Relaxed structures: Cs2TeI6

In Cs2TeI6, one Te atom in 4 was replaced by Se, Sb or Hf. All runs used one cell of 36 atoms, in which the atoms and the lattice relaxed.

Cs2TeI6 (Fm-3m), relaxed in optB88-vdW (CP2K):
{"group": "Fm-3m", "cell": {"a": 11.837}, "sites": [["Cs", "8c", 0.25, 0.25, 0.25], ["I", "24e", 0, 0, 0.2542], ["Te", "4a", 0, 0, 0]]}

Se substituting for Te in Cs2TeI6 (Fm-3m), 1 in 4, relaxed in r2SCAN (VASP):
{"group": "Pm-3m", "cell": {"a": 11.841}, "sites": [["Cs", "8g", 0.2489, 0.2489, 0.2489], ["I", "6e", 0, 0, 0.2392], ["I", "6f", 0.2493, 0.5, 0.5], ["I", "12h", 0, 0.2501, 0.5], ["Se", "1a", 0, 0, 0], ["Te", "3c", 0, 0.5, 0.5]]}

Se substituting for Te in Cs2TeI6 (Fm-3m), 1 in 4, relaxed in PBEsol (VASP):
{"group": "Pm-3m", "cell": {"a": 11.554}, "sites": [["Cs", "8g", 0.249, 0.249, 0.249], ["I", "6e", 0, 0, 0.2426], ["I", "6f", 0.2535, 0.5, 0.5], ["I", "12h", 0, 0.246, 0.5], ["Se", "1a", 0, 0, 0], ["Te", "3c", 0, 0.5, 0.5]]}

Se substituting for Te in Cs2TeI6 (Fm-3m), 1 in 4, relaxed in optB88-vdW (CP2K):
{"group": "Pm-3m", "cell": {"a": 11.778}, "sites": [["Cs", "8g", 0.2488, 0.2488, 0.2488], ["I", "6e", 0, 0, 0.2448], ["I", "6f", 0.2549, 0.5, 0.5], ["I", "12h", 0, 0.2443, 0.5], ["Se", "1a", 0, 0, 0], ["Te", "3c", 0, 0.5, 0.5]]}

Sb substituting for Te in Cs2TeI6 (Fm-3m), 1 in 4, relaxed in r2SCAN (VASP):
{"group": "Pm-3m", "cell": {"a": 11.873}, "sites": [["Cs", "8g", 0.2493, 0.2493, 0.2493], ["I", "6e", 0, 0, 0.2483], ["I", "6f", 0.2488, 0.5, 0.5], ["I", "12h", 0, 0.2511, 0.5], ["Sb", "1a", 0, 0, 0], ["Te", "3c", 0, 0.5, 0.5]]}

Sb substituting for Te in Cs2TeI6 (Fm-3m), 1 in 4, relaxed in PBEsol (VASP):
{"group": "Pm-3m", "cell": {"a": 11.582}, "sites": [["Cs", "8g", 0.2492, 0.2492, 0.2492], ["I", "6e", 0, 0, 0.2529], ["I", "6f", 0.253, 0.5, 0.5], ["I", "12h", 0, 0.247, 0.5], ["Sb", "1a", 0, 0, 0], ["Te", "3c", 0, 0.5, 0.5]]}

Sb substituting for Te in Cs2TeI6 (Fm-3m), 1 in 4, relaxed in optB88-vdW (CP2K):
{"group": "Pm-3m", "cell": {"a": 11.815}, "sites": [["Cs", "8g", 0.2493, 0.2493, 0.2493], ["I", "6e", 0, 0, 0.2542], ["I", "6f", 0.2544, 0.5, 0.5], ["I", "12h", 0, 0.2456, 0.5], ["Sb", "1a", 0, 0, 0], ["Te", "3c", 0, 0.5, 0.5]]}

Hf substituting for Te in Cs2TeI6 (Fm-3m), 1 in 4, relaxed in r2SCAN (VASP):
{"group": "Pm-3m", "cell": {"a": 11.874}, "sites": [["Cs", "8g", 0.2499, 0.2499, 0.2499], ["Hf", "1a", 0, 0, 0], ["I", "6e", 0, 0, 0.24], ["I", "6f", 0.2489, 0.5, 0.5], ["I", "12h", 0, 0.251, 0.5], ["Te", "3c", 0, 0.5, 0.5]]}

Hf substituting for Te in Cs2TeI6 (Fm-3m), 1 in 4, relaxed in PBEsol (VASP):
{"group": "Pm-3m", "cell": {"a": 11.589}, "sites": [["Cs", "8g", 0.2499, 0.2499, 0.2499], ["Hf", "1a", 0, 0, 0], ["I", "6e", 0, 0, 0.244], ["I", "6f", 0.253, 0.5, 0.5], ["I", "12h", 0, 0.247, 0.5], ["Te", "3c", 0, 0.5, 0.5]]}

Hf substituting for Te in Cs2TeI6 (Fm-3m), 1 in 4, relaxed in optB88-vdW (CP2K):
{"group": "Pm-3m", "cell": {"a": 11.79}, "sites": [["Cs", "8g", 0.2494, 0.2494, 0.2494], ["Hf", "1a", 0, 0, 0], ["I", "6e", 0, 0, 0.243], ["I", "6f", 0.2548, 0.5, 0.5], ["I", "12h", 0, 0.2448, 0.5], ["Te", "3c", 0, 0.5, 0.5]]}
